Relaxed structures: KLaBiTaO6

In KLaBiTaO6, every La atom was replaced by Sc, Fe or Y. Each began in the structure of KLaBiTaO6, and the atoms and the lattice relaxed within its symmetry.

KLaBiTaO6 (P4mm), unstable to distortion according to a learned potential, relaxed in PBE (VASP):
{"group": "P4mm", "cell": {"a": 4.034, "c": 10.198}, "sites": [["Bi", "1a", 0, 0, 0.519], ["K", "1b", 0.5, 0.5, 0.1844], ["La", "1b", 0.5, 0.5, 0.7561], ["O", "1a", 0, 0, 0.1621], ["O", "1a", 0, 0, 0.7769], ["O", "2c", 0, 0.5, 0.6033], ["O", "2c", 0, 0.5, 0.959], ["Ta", "1a", 0, 0, 0.9769]]}

KYBiTaO6 (P4mm), held on the lattice of KLaBiTaO6, relaxed in PBE (VASP):
{"group": "P4mm", "cell": {"a": 4.033, "c": 10.215}, "sites": [["Bi", "1a", 0, 0, 0.5384], ["K", "1b", 0.5, 0.5, 0.1775], ["O", "1a", 0, 0, 0.1522], ["O", "1a", 0, 0, 0.7711], ["O", "2c", 0, 0.5, 0.6216], ["O", "2c", 0, 0.5, 0.9478], ["Ta", "1a", 0, 0, 0.9675], ["Y", "1b", 0.5, 0.5, 0.7545]]}
